Relaxed structures: Cd8Se3Te5

In Cd8Se3Te5, one Te atom in 10 (site 2 of 3) was replaced by As, I or Bi. All runs used one cell of 32 atoms, in which the atoms and the lattice relaxed.

Cd8Se3Te5 (Cm), relaxed in r2SCAN:
{"group": "Cm", "cell": {"a": 9.047, "b": 18.091, "c": 7.83, "beta": 125.26}, "sites": [["Cd", "2a", 0.0155, 0.5, 0.0098], ["Cd", "2a", 0.4889, 0.5, 0.9989], ["Cd", "4b", 0.014, 0.3734, 0.5072], ["Cd", "4b", 0.4909, 0.3821, 0.5018], ["Cd", "4b", 0.4937, 0.2594, 0.9868], ["Se", "2a", 0.3759, 0.5, 0.2503], ["Se", "4b", 0.3749, 0.3808, 0.7494], ["Te", "2a", 0.3738, 0, 0.2497], ["Te", "4b", 0.3747, 0.2535, 0.2498], ["Te", "4b", 0.3747, 0.1267, 0.7507]]}

Cd8Se3Te5 (Cm), relaxed in PBEsol:
{"group": "Cm", "cell": {"a": 8.962, "b": 17.918, "c": 7.752, "beta": 125.29}, "sites": [["Cd", "2a", 0.0154, 0.5, 0.0097], ["Cd", "2a", 0.4892, 0.5, 0.9991], ["Cd", "4b", 0.0138, 0.3735, 0.5072], ["Cd", "4b", 0.491, 0.382, 0.5017], ["Cd", "4b", 0.4938, 0.2593, 0.9869], ["Se", "2a", 0.3759, 0.5, 0.2503], ["Se", "4b", 0.375, 0.3807, 0.7493], ["Te", "2a", 0.3738, 0, 0.2497], ["Te", "4b", 0.3747, 0.2534, 0.2498], ["Te", "4b", 0.3747, 0.1267, 0.7507]]}

Cd8Se3Te5 (Cm), relaxed in r2SCAN+D3(BJ):
{"group": "Cm", "cell": {"a": 8.993, "b": 17.985, "c": 7.784, "beta": 125.26}, "sites": [["Cd", "2a", 0.0154, 0.5, 0.0096], ["Cd", "2a", 0.4891, 0.5, 0.9995], ["Cd", "4b", 0.0139, 0.3733, 0.507], ["Cd", "4b", 0.491, 0.3822, 0.5021], ["Cd", "4b", 0.4937, 0.2596, 0.9866], ["Se", "2a", 0.3759, 0.5, 0.2503], ["Se", "4b", 0.3749, 0.381, 0.7493], ["Te", "2a", 0.3737, 0, 0.2497], ["Te", "4b", 0.3747, 0.2537, 0.2498], ["Te", "4b", 0.3747, 0.1268, 0.7507]]}

As substituting for Te (site 2 of 3) in Cd8Se3Te5 (Cm), 1 in 10, relaxed in r2SCAN:
32
Lattice="-8.9136 -0.007 -0.0105 -4.4497 9.0142 -0.0105 -0.0147 0.0073 -12.8255" pbc="T T T"
Cd -4.381 0.004 -12.755
Cd -8.733 4.332 -12.833
Te -2.241 4.453 -11.253
Te -6.714 0.019 -11.19
As -6.695 4.571 -11.2
Se -6.683 9.008 -11.213
Cd -6.785 6.738 -9.77
Cd -6.592 2.453 -9.714
Cd -2.326 2.137 -9.614
Cd -11.057 6.72 -9.583
Se -8.887 6.855 -8.056
Se -4.492 2.154 -8.049
Te -8.9 2.279 -8.04
Te -4.501 6.729 -8.033
Cd -4.462 4.334 -6.535
Cd -8.907 4.675 -6.542
Cd -9.007 9.011 -6.473
Cd -13.275 9.008 -6.391
Te -2.251 0.021 -4.801
Te -6.691 4.445 -4.807
Te -11.147 4.565 -4.828
Se -11.13 8.995 -4.822
Cd -6.772 2.109 -3.207
Cd -6.594 6.748 -3.169
Cd -11.231 6.873 -3.199
Cd -2.129 2.307 -3.144
Se -8.901 2.164 -1.586
Te -4.47 2.299 -1.57
Te -8.916 6.705 -1.573
Se -4.458 6.843 -1.585
Cd -0.089 -0.001 0.001
Cd -4.632 4.679 -0.008

As substituting for Te (site 2 of 3) in Cd8Se3Te5 (Cm), 1 in 10, relaxed in PBEsol:
32
Lattice="-8.8266 -0.0048 -0.01 -4.4085 8.9303 -0.0098 -0.014 0.0068 -12.6949" pbc="T T T"
Cd -8.652 4.298 -12.703
Cd -4.338 0.004 -12.626
Te -6.649 0.018 -11.074
Te -2.219 4.413 -11.144
As -6.631 4.529 -11.083
Se -6.619 8.927 -11.096
Cd -6.72 6.681 -9.666
Cd -6.529 2.423 -9.614
Cd -2.302 2.126 -9.518
Cd -10.952 6.655 -9.487
Se -4.449 2.134 -7.968
Te -8.812 2.258 -7.959
Te -4.459 6.666 -7.952
Se -8.801 6.791 -7.974
Cd -4.42 4.296 -6.468
Cd -8.821 4.629 -6.474
Cd -8.919 8.928 -6.404
Cd -13.148 8.926 -6.327
Te -2.228 0.019 -4.753
Te -6.627 4.406 -4.756
Te -11.039 4.523 -4.779
Se -11.023 8.914 -4.772
Cd -6.705 2.094 -3.174
Cd -11.123 6.809 -3.169
Cd -2.109 2.283 -3.114
Cd -6.533 6.686 -3.135
Se -8.814 2.148 -1.567
Te -4.425 2.278 -1.553
Te -8.834 6.644 -1.556
Se -4.416 6.777 -1.566
Cd -0.087 0 0
Cd -4.584 4.632 -0.008

As substituting for Te (site 2 of 3) in Cd8Se3Te5 (Cm), 1 in 10, relaxed in r2SCAN+D3(BJ):
32
Lattice="-8.8545 -0.0113 -0.0105 -4.4158 8.9583 -0.0126 -0.0147 0.0104 -12.7562" pbc="T T T"
Cd -0.104 0.01 -12.753
Cd -8.672 4.301 -12.766
Cd -4.352 0.006 -12.687
Te -2.224 4.425 -11.197
Se -6.634 8.956 -11.153
Te -6.671 0.016 -11.127
As -6.648 4.545 -11.141
Cd -6.547 2.438 -9.664
Cd -6.737 6.701 -9.72
Cd -2.31 2.129 -9.561
Cd -10.982 6.673 -9.534
Se -4.463 2.136 -8.006
Te -8.838 2.264 -7.997
Te -4.471 6.686 -7.991
Se -8.822 6.815 -8.016
Cd -4.431 4.303 -6.502
Cd -8.842 4.648 -6.511
Cd -13.183 8.95 -6.361
Cd -8.943 8.954 -6.438
Te -2.237 0.021 -4.774
Te -6.645 4.413 -4.779
Te -11.07 4.536 -4.806
Se -11.051 8.936 -4.798
Cd -6.726 2.091 -3.189
Cd -6.548 6.705 -3.154
Cd -11.152 6.828 -3.183
Cd -2.113 2.298 -3.13
Se -8.842 2.144 -1.577
Te -4.439 2.285 -1.56
Te -8.856 6.658 -1.563
Se -4.424 6.803 -1.578
Cd -4.597 4.654 -0.011

I substituting for Te (site 2 of 3) in Cd8Se3Te5 (Cm), 1 in 10, relaxed in r2SCAN:
32
Lattice="-9.0994 -0.006 0.0049 -4.5437 9.0894 0.0038 0.0069 -0.0018 -12.9033" pbc="T T T"
Cd -4.434 -0.002 -12.821
Te -6.83 0.01 -11.32
Te -2.265 4.489 -11.261
I -6.814 4.585 -11.289
Se -6.798 9.066 -11.293
Cd -2.37 2.104 -9.68
Cd -11.264 6.829 -9.636
Cd -6.734 2.097 -9.456
Cd -6.904 7.124 -9.488
Se -4.512 2.18 -8.045
Te -9.133 2.307 -8.04
Te -4.512 6.78 -8.046
Se -9.118 6.906 -8.043
Cd -4.533 4.377 -6.508
Cd -9.101 4.714 -6.504
Cd -8.998 -0.006 -6.369
Cd -4.65 -0.002 -6.441
Se -6.819 -0.001 -4.833
Te -6.82 4.484 -4.847
Te -11.37 4.594 -4.816
Te -6.821 9.081 -4.84
Cd -6.929 2.146 -3.242
Cd -2.178 2.281 -3.189
Cd -6.708 6.78 -3.197
Cd -11.46 6.951 -3.224
Se -9.091 2.161 -1.629
Te -4.564 2.268 -1.628
Te -9.082 6.816 -1.623
Se -4.54 6.924 -1.628
Cd -9.27 4.389 -0.228
Cd -4.369 4.695 -0.23
Cd -0.111 0.003 -0.027

I substituting for Te (site 2 of 3) in Cd8Se3Te5 (Cm), 1 in 10, relaxed in PBEsol:
32
Lattice="-9.0262 -0.0052 0.0052 -4.5079 8.9741 0.0016 0.0074 0.0014 -12.7646" pbc="T T T"
Cd -4.4 0.002 -12.682
Te -6.774 0.015 -11.205
I -6.759 4.527 -11.182
Se -6.742 8.949 -11.181
Te -2.247 4.436 -11.139
Cd -2.348 2.077 -9.573
Cd -11.177 6.751 -9.529
Cd -6.683 2.089 -9.36
Cd -6.845 7.017 -9.393
Se -4.474 2.153 -7.961
Te -9.062 2.281 -7.955
Te -4.473 6.694 -7.961
Se -9.046 6.821 -7.959
Cd -4.61 0 -6.366
Cd -4.496 4.323 -6.436
Cd -9.031 4.658 -6.431
Cd -8.928 -0.002 -6.3
Se -6.766 -0.001 -4.783
Te -6.766 4.43 -4.805
Te -11.28 4.536 -4.77
Te -6.765 8.97 -4.792
Cd -6.871 2.127 -3.205
Cd -6.657 6.694 -3.163
Cd -11.369 6.858 -3.185
Cd -2.159 2.257 -3.148
Se -9.014 2.136 -1.612
Te -4.528 2.238 -1.617
Te -9.01 6.732 -1.614
Se -4.506 6.836 -1.614
Cd -9.187 4.339 -0.211
Cd -4.343 4.633 -0.214
Cd -0.105 0.003 -0.018

I substituting for Te (site 2 of 3) in Cd8Se3Te5 (Cm), 1 in 10, relaxed in r2SCAN+D3(BJ):
32
Lattice="-9.0462 -0.0071 0.0068 -4.516 9.0243 0.0044 0.0096 -0.0013 -12.8308" pbc="T T T"
Cd -4.405 -0.002 -12.746
Te -6.79 0.015 -11.259
Te -2.248 4.455 -11.194
I -6.769 4.554 -11.226
Se -6.751 8.993 -11.232
Cd -2.355 2.08 -9.625
Cd -11.196 6.784 -9.583
Cd -6.693 2.092 -9.404
Cd -6.862 7.067 -9.43
Se -4.482 2.163 -8
Te -9.08 2.293 -7.994
Te -4.479 6.728 -8.001
Se -9.066 6.857 -7.995
Cd -4.502 4.342 -6.47
Cd -9.051 4.683 -6.464
Cd -4.623 -0.002 -6.402
Cd -8.944 -0.007 -6.335
Se -6.779 -0.002 -4.805
Te -6.778 4.45 -4.823
Te -11.303 4.56 -4.782
Te -6.778 9.016 -4.814
Cd -6.887 2.131 -3.223
Cd -2.163 2.264 -3.166
Cd -6.667 6.728 -3.18
Cd -11.392 6.901 -3.199
Se -9.032 2.145 -1.619
Te -4.539 2.251 -1.62
Te -9.025 6.768 -1.614
Se -4.513 6.875 -1.62
Cd -9.209 4.357 -0.218
Cd -4.346 4.661 -0.223
Cd -0.112 0.003 -0.027

Bi substituting for Te (site 2 of 3) in Cd8Se3Te5 (Cm), 1 in 10, relaxed in r2SCAN:
32
Lattice="-8.946 -0.0097 -0.0061 -4.4633 9.0733 -0.0067 -0.0084 0.0051 -12.9266" pbc="T T T"
Cd -4.392 0.001 -12.849
Se -2.234 0.051 -11.298
Te -2.24 4.486 -11.332
Bi -6.713 4.594 -11.259
Te -11.198 9.039 -11.295
Cd -2.328 2.17 -9.679
Cd -6.803 6.964 -9.71
Cd -6.614 2.275 -9.642
Cd -11.092 6.756 -9.642
Se -4.461 2.153 -8.055
Te -4.479 6.781 -8.051
Se -8.946 6.91 -8.068
Te -8.964 2.283 -8.047
Cd -4.475 4.365 -6.562
Cd -8.935 4.704 -6.566
Cd -9.033 9.065 -6.485
Cd -13.319 9.061 -6.405
Te -11.183 4.594 -4.853
Se -6.7 0.01 -4.848
Te -6.71 4.471 -4.838
Te -6.72 9.052 -4.847
Cd -11.25 6.941 -3.269
Cd -6.795 2.136 -3.233
Cd -2.157 2.289 -3.229
Cd -6.615 6.77 -3.189
Se -8.961 2.127 -1.654
Te -4.473 2.281 -1.611
Te -8.954 6.779 -1.609
Se -4.445 6.934 -1.649
Cd -8.9 4.327 -0.163
Cd -4.496 4.728 -0.162
Cd -0.091 0 -0.006

Bi substituting for Te (site 2 of 3) in Cd8Se3Te5 (Cm), 1 in 10, relaxed in PBEsol:
32
Lattice="-8.8592 -0.0093 -0.0062 -4.4202 8.9871 -0.0072 -0.0086 0.0058 -12.7952" pbc="T T T"
Cd -4.35 0.002 -12.719
Se -2.211 0.051 -11.182
Te -2.22 4.446 -11.219
Te -11.09 8.954 -11.179
Bi -6.648 4.548 -11.142
Cd -2.305 2.157 -9.584
Cd -6.737 6.902 -9.61
Cd -6.55 2.247 -9.54
Cd -10.986 6.689 -9.548
Se -4.417 2.135 -7.973
Te -8.877 2.261 -7.966
Te -4.437 6.717 -7.972
Se -8.86 6.843 -7.988
Cd -4.433 4.327 -6.495
Cd -8.848 4.658 -6.5
Cd -8.944 8.978 -6.419
Cd -13.191 8.975 -6.342
Se -6.635 0.013 -4.799
Te -6.646 4.431 -4.788
Te -11.075 4.549 -4.805
Te -6.655 8.962 -4.799
Cd -6.727 2.12 -3.199
Cd -2.139 2.265 -3.2
Cd -6.553 6.706 -3.153
Cd -11.138 6.875 -3.24
Se -8.876 2.108 -1.638
Te -4.428 2.259 -1.594
Te -8.87 6.714 -1.591
Se -4.399 6.867 -1.632
Cd -8.818 4.288 -0.162
Cd -4.45 4.681 -0.161
Cd -0.089 0 -0.005

Bi substituting for Te (site 2 of 3) in Cd8Se3Te5 (Cm), 1 in 10, relaxed in r2SCAN+D3(BJ):
32
Lattice="-8.8858 -0.0099 -0.0061 -4.4329 9.0198 -0.007 -0.0085 0.0055 -12.8581" pbc="T T T"
Cd -4.362 0.001 -12.782
Te -2.224 4.459 -11.278
Se -2.218 0.054 -11.237
Bi -6.667 4.569 -11.195
Te -11.123 8.984 -11.233
Cd -6.758 6.931 -9.658
Cd -2.313 2.162 -9.628
Cd -6.568 2.261 -9.591
Cd -11.017 6.709 -9.595
Se -4.431 2.137 -8.012
Te -8.903 2.271 -8.003
Te -4.451 6.739 -8.01
Se -8.886 6.872 -8.026
Cd -4.446 4.336 -6.53
Cd -8.871 4.68 -6.534
Cd -13.23 9.007 -6.374
Cd -8.973 9.011 -6.449
Se -6.655 0.011 -4.822
Te -6.665 4.442 -4.809
Te -11.107 4.57 -4.829
Te -6.676 8.997 -4.821
Cd -11.172 6.902 -3.253
Cd -6.749 2.121 -3.213
Cd -2.144 2.278 -3.217
Cd -6.57 6.728 -3.171
Se -8.903 2.108 -1.646
Te -4.442 2.269 -1.6
Te -8.894 6.735 -1.597
Se -4.412 6.897 -1.64
Cd -8.834 4.294 -0.163
Cd -4.468 4.705 -0.162
Cd -0.091 0 -0.003
